Relaxed structures: Si

Films of Si with (001) faces were cut to different thicknesses. Hydrogen caps every broken bond. The in-plane lattice was held at the bulk's, and all atoms relaxed.

The (001) surface of Si (Fd-3m), 8.2 Å film, hydrogen-capped, relaxed in PBEsol (GPAW):
10
Lattice="3.8469 0 0 0 3.8469 0 0 0 21.4973" pbc="T T F"
H 0.766 0 6.443
H 3.081 0 6.443
Si 1.923 0 7.376
Si 1.923 1.923 8.713
Si 0 1.923 10.071
Si 0 0 11.426
Si 1.923 0 12.784
Si 1.923 1.923 14.121
H 0.766 1.923 15.054
H 3.081 1.923 15.054

The (001) surface of Si (Fd-3m), 13.6 Å film, hydrogen-capped, relaxed in PBEsol (GPAW):
14
Lattice="3.8469 0 0 0 3.8469 0 0 0 26.9372" pbc="T T F"
H 0.766 0 6.444
H 3.081 0 6.444
Si 1.923 0 7.378
Si 1.923 1.923 8.714
Si 0 1.923 10.074
Si 0 0 11.431
Si 1.923 0 12.789
Si 1.923 1.923 14.148
Si 0 1.923 15.506
Si 0 0 16.864
Si 1.923 0 18.223
Si 1.923 1.923 19.56
H 0.766 1.923 20.493
H 3.081 1.923 20.493
